Computed properties of TiWNiAl5 (P2)

TiWNiAl5 was modelled from TiTaNiAl5 (P2; itself made from TaAl3 by substitution) by replacing Ta by W.

How was it computed?
Structure relaxed by r2SCAN in the program VASP. Also run on that structure: the hybrid HSE06 (VASP) and the hybrid HSE03 (VASP). Relaxed separately: the machine-learned potential PET-OMat-S.

Computing times, on virtual CPUs of a shared AMD EPYC server
Method | k-points | One run
r2SCAN (VASP) | 9×7×9 | not given
r2SCAN (GPAW) | 9×7×9 | 6.4 min on 8 CPUs
MS-PBEl (VASP) | 9×7×9 | not given
LAK (VASP) | 9×7×9 | not given
HSE06 (VASP) | 8×6×8 | not given
HSE03 (VASP) | 8×6×8 | not given
PET-OMat-S | n/a | under 1 s on 1 CPU
One run is the wall time to compute the 8-atom cell from scratch, at fixed geometry with those k-points, plus any analysis of its bands, orbitals and charges, which differs between methods. HSE06 (VASP) takes its exact exchange from every second k-point along each axis. HSE03 (VASP) takes its exact exchange from every second k-point along each axis.

The properties listed below are for a state with no moment on Ni. HSE06 tends to make a metal's bands too wide and its moments too large, so a GGA is often nearer to measurement. HSE03 tends to make a metal's bands too wide and its moments too large, so a GGA is often nearer to measurement. HSE03 is the screened hybrid HSE with about the range that was first printed for it, which is shorter than HSE06's. The density of states is a broadened average over interpolated bands, and can be 20% or more from the value at the Fermi level itself.

Where are the atoms?
Monoclinic, P2 (No. 3), with a = 4.862 Å, b = 5.301 Å, c = 4.982 Å, β = 115.2°
Al 1d (1/2, 0.984, 1/2), 1c (1/2, 0.264, 0), 1b (0, 0.247, 1/2), 1a (0, 0.511, 0), 1b (0, 0.744, 1/2)
Ti 1a (0, 0.002, 0)
Ni 1c (1/2, 0.760, 0)
W 1d (1/2, 0.488, 1/2)

What is known of its stability?
At 0 K, PET-OMat-S finds no imaginary vibration in a supercell of 64 atoms.

What does the calculation predict?
Property | Method and value
Formation energy (eV/atom) | r2SCAN gives −0.293, PET-OMat-S gives −0.271
Volume per atom (Å³) | r2SCAN gives 14.52, PET-OMat-S gives 14.76
Bulk modulus (GPa) | PET-OMat-S gives 132
Density of states at E_F (states/eV per atom) | r2SCAN gives 0.56, HSE06 gives 0.36, HSE03 gives 0.43

It has no band gap in r2SCAN, and the states at the Fermi level are mainly Ti d, Ni d and W d. It has none in HSE06 or HSE03 either. The force field EAM disagrees on the volume per atom, giving 16.07 Å³.